Relaxed structures: Mn2Ga5

Hydrostatic pressure was applied to Mn2Ga5. The atoms and the lattice relaxed at each pressure.

Mn2Ga5 (P4/mbm), at 3 GPa, spin-polarized, relaxed in PBEsol (GPAW):
{"group": "P4/mbm", "cell": {"a": 8.623, "c": 2.637}, "sites": [["Ga", "2d", 0, 0.5, 0], ["Ga", "8i", 0.0641, 0.7951, 0], ["Mn", "4h", 0.1781, 0.3219, 0.5]]}

Mn2Ga5 (P4/mbm), at 6 GPa, spin-polarized, relaxed in PBEsol (GPAW):
{"group": "P4/mbm", "cell": {"a": 8.562, "c": 2.619}, "sites": [["Ga", "2d", 0, 0.5, 0], ["Ga", "8i", 0.0638, 0.7954, 0], ["Mn", "4h", 0.1782, 0.3218, 0.5]]}

Mn2Ga5 (P4/mbm), at 12 GPa, spin-polarized, relaxed in PBEsol (GPAW):
{"group": "P4/mbm", "cell": {"a": 8.457, "c": 2.589}, "sites": [["Ga", "2d", 0, 0.5, 0], ["Ga", "8i", 0.0634, 0.796, 0], ["Mn", "4h", 0.1783, 0.3217, 0.5]]}
